Relaxed structures: KNbO3

In KNbO3, one Nb atom in 6 was replaced by Re, Ir or Bi. All runs used one cell of 30 atoms, in which the atoms and the lattice relaxed.

KNbO3 (Pm), relaxed in PBEsol:
{"group": "Pm", "cell": {"a": 3.97, "b": 3.969, "c": 4.066, "beta": 90.0}, "sites": [["K", "1a", 0.0002, 0, 0.0006], ["Nb", "1b", 0.5005, 0.5, 0.4857], ["O", "1a", 0.4997, 0, 0.5252], ["O", "1b", 0.4999, 0.5, 0.0283], ["O", "1b", 0.9998, 0.5, 0.5251]]}

KNbO3 (Pm), relaxed in PBEsol0:
{"group": "Pm", "cell": {"a": 3.938, "b": 3.938, "c": 4.041, "beta": 90.02}, "sites": [["K", "1a", 0.9994, 0, 0.9999], ["Nb", "1b", 0.4984, 0.5, 0.5157], ["O", "1a", 0.5009, 0, 0.4751], ["O", "1b", 0.0007, 0.5, 0.4745], ["O", "1b", 0.5005, 0.5, 0.9699]]}

Re substituting for Nb in KNbO3 (Pm), 1 in 6, relaxed in PBEsol:
{"group": "C2/m", "cell": {"a": 11.238, "b": 7.929, "c": 8.88, "beta": 108.43}, "sites": [["K", "4f", 0.25, 0.25, 0.5], ["K", "8j", 0.0834, 0.25, 0.8337], ["Nb", "2d", 0, 0.5, 0.5], ["Nb", "4i", 0.1662, 0.5, 0.1673], ["Nb", "4i", 0.1671, 0, 0.1659], ["O", "2a", 0, 0, 0], ["O", "2b", 0, 0.5, 0], ["O", "4h", 0, 0.2433, 0.5], ["O", "4i", 0.0804, 0, 0.3391], ["O", "4i", 0.0842, 0.5, 0.3339], ["O", "4i", 0.1613, 0, 0.6616], ["O", "4i", 0.1667, 0.5, 0.6654], ["O", "4i", 0.2488, 0, 0.0002], ["O", "8j", 0.1673, 0.2503, 0.1692], ["Re", "2c", 0, 0, 0.5]]}

Re substituting for Nb in KNbO3 (Pm), 1 in 6, relaxed in r2SCAN:
{"group": "C2/m", "cell": {"a": 11.267, "b": 7.949, "c": 8.904, "beta": 108.44}, "sites": [["K", "4f", 0.25, 0.25, 0.5], ["K", "8j", 0.0833, 0.2497, 0.8332], ["Nb", "2d", 0, 0.5, 0.5], ["Nb", "4i", 0.1661, 0.5, 0.1676], ["Nb", "4i", 0.1673, 0, 0.1657], ["O", "2a", 0, 0, 0], ["O", "2b", 0, 0.5, 0], ["O", "4h", 0, 0.2433, 0.5], ["O", "4i", 0.0804, 0, 0.3392], ["O", "4i", 0.0842, 0.5, 0.3337], ["O", "4i", 0.1614, 0, 0.6617], ["O", "4i", 0.1666, 0.5, 0.6653], ["O", "4i", 0.2488, 0, 0.0005], ["O", "8j", 0.1673, 0.2504, 0.169], ["Re", "2c", 0, 0, 0.5]]}

Re substituting for Nb in KNbO3 (Pm), 1 in 6, relaxed in HSE06:
{"group": "C2/m", "cell": {"a": 11.225, "b": 7.92, "c": 8.884, "beta": 108.56}, "sites": [["K", "4f", 0.25, 0.25, 0.5], ["K", "8j", 0.0831, 0.2493, 0.833], ["Nb", "2d", 0, 0.5, 0.5], ["Nb", "4i", 0.1659, 0.5, 0.1697], ["Nb", "4i", 0.1689, 0, 0.1631], ["O", "2a", 0, 0, 0], ["O", "2b", 0, 0.5, 0], ["O", "4h", 0, 0.2447, 0.5], ["O", "4i", 0.0785, 0, 0.342], ["O", "4i", 0.0831, 0.5, 0.3336], ["O", "4i", 0.1635, 0, 0.6631], ["O", "4i", 0.168, 0.5, 0.6657], ["O", "4i", 0.2489, 0, 0.0012], ["O", "8j", 0.1665, 0.25, 0.169], ["Re", "2c", 0, 0, 0.5]]}

Ir substituting for Nb in KNbO3 (Pm), 1 in 6, spin-polarized, relaxed in PBEsol:
30
Lattice="3.9666 3.9688 3.9684 3.9666 -3.9688 -3.9684 0 3.9662 -7.9342" pbc="T T T"
K 3.967 -0.002 -11.851
Nb 1.983 1.983 -9.867
O 3.985 1.982 -9.867
Ir 5.95 1.981 -9.867
K 3.969 0.003 -7.889
O 1.983 1.984 -7.876
O 5.95 1.983 -7.917
K 3.966 3.966 -7.883
O 3.964 -1.99 -5.896
O 1.983 -0.002 -5.9
O 5.95 -0.002 -5.9
Nb 1.983 1.994 -5.9
O 3.964 1.987 -5.903
Nb 5.95 1.985 -5.912
O 1.983 3.992 -5.893
O 5.95 3.969 -5.91
O 3.948 5.951 -5.899
K 3.968 -0.005 -3.911
O 1.983 1.982 -3.893
O 5.95 1.984 -3.938
K 3.965 3.972 -3.92
O 1.983 -0.003 -1.921
O 5.95 -0.027 -1.938
Nb 1.983 1.984 -1.92
O 3.969 1.979 -1.928
Nb 5.95 1.971 -1.932
O 3.969 5.956 -1.935
O 5.95 1.982 0.045
O 1.983 1.983 0.086
K 3.965 3.963 0.057

Ir substituting for Nb in KNbO3 (Pm), 1 in 6, spin-polarized, relaxed in r2SCAN:
30
Lattice="3.977 3.9797 3.9805 3.977 -3.9797 -3.9805 0 3.977 -7.9583" pbc="T T T"
K 3.978 -0.002 -11.888
Nb 1.988 1.988 -9.903
O 3.994 1.987 -9.897
Ir 5.965 1.986 -9.897
K 3.984 0.006 -7.918
O 1.988 1.988 -7.898
O 5.965 1.989 -7.937
K 3.976 3.978 -7.908
O 3.974 -1.994 -5.912
O 1.988 0 -5.917
O 5.965 0 -5.915
Nb 1.988 1.996 -5.926
O 3.974 1.992 -5.918
Nb 5.965 1.989 -5.928
O 1.988 4.001 -5.911
O 5.965 3.98 -5.925
O 3.96 5.967 -5.916
K 3.983 -0.01 -3.922
O 1.988 1.987 -3.9
O 5.965 1.991 -3.947
K 3.97 3.985 -3.937
O 1.988 -0.004 -1.925
O 5.965 -0.023 -1.942
Nb 1.988 1.989 -1.935
O 3.98 1.986 -1.932
Nb 5.965 1.976 -1.941
O 3.98 5.972 -1.938
O 5.965 1.989 0.046
O 1.988 1.988 0.087
K 3.971 3.97 0.059

Bi substituting for Nb in KNbO3 (Pm), 1 in 6, relaxed in PBEsol:
30
Lattice="4.0445 4.0297 4.0088 4.044 -4.0323 -4.0057 -0.0046 4.0348 -8.0182" pbc="T T T"
K 4.035 0.028 -11.989
O 3.957 1.995 -9.968
Bi 6.057 2.012 -9.973
K 4.047 0.015 -7.966
K 4.041 4.051 -7.975
O 2.014 1.977 -7.936
O 6.031 1.998 -7.893
O 4.05 -2.002 -5.973
O 6.054 -0.027 -5.959
Nb 2.126 1.995 -6.015
O 4.006 1.976 -5.931
Nb 6.173 2.11 -5.923
O 1.991 3.937 -5.933
O 6.059 3.996 -5.948
O 4.112 6.003 -5.933
K 4.024 0.032 -3.969
O 6.054 2.022 -3.958
K 4.047 4.04 -3.952
O 2.014 1.965 -3.929
Nb 2.015 -1.917 -1.991
O 6.084 0.068 -1.951
O 4.068 2.023 -1.967
Nb 5.946 2.045 -1.953
Nb 1.896 2.12 -2.014
O 2.015 -0.039 -1.943
O 6.056 4.008 -1.94
O 4.014 6.011 -1.923
O 2.045 1.964 -0.016
K 4.014 4.065 0.036
O 6.059 2.014 0.056

Bi substituting for Nb in KNbO3 (Pm), 1 in 6, relaxed in r2SCAN:
30
Lattice="4.0604 4.038 4.0192 4.0602 -4.0402 -4.0168 -0.0035 4.0459 -8.0426" pbc="T T T"
K 4.059 0.033 -12.028
O 3.981 2.003 -9.986
Bi 6.083 2.021 -10.008
K 4.065 0.02 -7.999
K 4.056 4.065 -8.006
O 2.02 1.982 -7.947
O 6.059 2.002 -7.924
O 4.075 -2.007 -5.983
O 6.077 -0.028 -5.971
Nb 2.146 2.006 -6.048
O 4.016 1.985 -5.95
Nb 6.208 2.119 -5.962
O 6.082 3.995 -5.961
O 2.001 3.955 -5.946
O 4.123 6.024 -5.947
K 4.038 0.027 -3.983
O 6.076 2.023 -3.961
K 4.061 4.054 -3.975
O 2.023 1.975 -3.929
Nb 2.023 -1.915 -2.024
O 4.094 2.025 -1.966
Nb 1.892 2.129 -2.023
Nb 5.96 2.051 -1.99
O 2.026 -0.045 -1.944
O 6.109 0.062 -1.942
O 6.08 4.015 -1.936
O 4.018 6.03 -1.929
O 2.053 1.976 -0.006
K 4.029 4.069 0.033
O 6.086 2.015 0.067
